HfPtSi (P63mc)

The starting structure is a calculated one from the Open Quantum Materials Database.

How was it computed?
Our DFT code relaxed the cell in r2SCAN, with our DFT code's soft PAW datasets, plane waves to 500 eV, Gaussian smearing of 0.1 eV. A copy was also relaxed with PBEsol (our DFT code).

Computing times, on virtual CPUs of a shared AMD EPYC server
Method | k-points | One run
r2SCAN (our DFT code) | 11×11×6 | 43 s on 1 CPU
PBEsol (our DFT code) | 11×11×6 | 52 s on 1 CPU
r2SCAN+rVV10 (VASP) | 11×11×6 | not given
SCAN+rVV10 (VASP) | 11×11×6 | not given
HSE06 (our DFT code) | 9×9×5 | 60 s on 6 CPUs
HSE12 (our DFT code) | 9×9×5 | 59 s on 6 CPUs
One run is the wall time to compute the 6-atom cell from scratch, at fixed geometry with those k-points, plus any analysis of its bands, orbitals and charges, which differs between methods.

The plasma energy is the unscreened one, from the bands' slopes on the Fermi surface, which was sampled on a fine grid of its own, and not on the k-mesh. It is not the plasmon's energy, which is shifted by transitions between bands. Among metals that have been measured, Drude fits to optical data mostly come within 10% of such values for simple and noble metals. They are up to about 40% lower for transition metals and their compounds, and lower still for strongly correlated ones. The mean over directions is a root mean square. Spin-orbit coupling can matter with Hf and Pt: in tests on metals with 5d elements, it lowered the plasma energy by 5% typically and 17% at most. The resistivity is only the part that phonons cause in a perfect, ordered crystal, by the Boltzmann equation with harmonic phonons and no thermal expansion. In tests, half of 74 compounds measured 1.1 to 2 times r2SCAN's value, or 1.2 to 2.1 times PBEsol's, in part from their defects. A quarter measured more, carbides often several times as much, and a few about a third less than was computed. Spin-orbit coupling is left out, and can matter with Hf or Pt: in tests with Ta, W, Re, Ir and Pt, leaving it out put the resistivity 4 to 36% low. The mean over directions is the inverse of the mean conductivity, and is near a polycrystal's value.

Where are the atoms?
The crystal is hexagonal (P63mc). Its primitive cell in JSON:
{"lattice_angstrom": [[4.2039, 0.0, 0.0], [-2.1019, 3.6407, 0.0], [0.0, 0.0, 6.6116]], "species": ["Si", "Si", "Hf", "Hf", "Pt", "Pt"], "fractional": [[0.3333, 0.6667, 0.7764], [0.6667, 0.3333, 0.2764], [0.0, 0.0, 0.9998], [0.0, 0.0, 0.4998], [0.3333, 0.6667, 0.1783], [0.6667, 0.3333, 0.6783]]}

What does the calculation predict?
Property | Method and value
Formation energy (eV/atom) | r2SCAN gives −1.071, PBEsol gives −1.050
Volume per atom (Å³) | r2SCAN gives 16.86, PBEsol gives 16.55
Resistivity from phonons at 300 K (mean over directions), in μΩ cm | PBEsol gives 55
Drude plasma energy (mean over directions), in eV | r2SCAN gives 2.16, PBEsol gives 2.46

It has no band gap in r2SCAN, and the states at the Fermi level are mainly Hf d and Pt d. It has none in HSE06 or HSE12 either. With a finer grid through the Fermi surface, r2SCAN gives a Drude plasma energy (mean over directions) of 2.11 eV.

What has been measured?
A sample of this composition has been made, with a cell that fits Pnma (quoted by Ackerbauer, 2009).

What is known of its stability?
At 0 K, r2SCAN finds no imaginary vibration in a supercell of 192 atoms.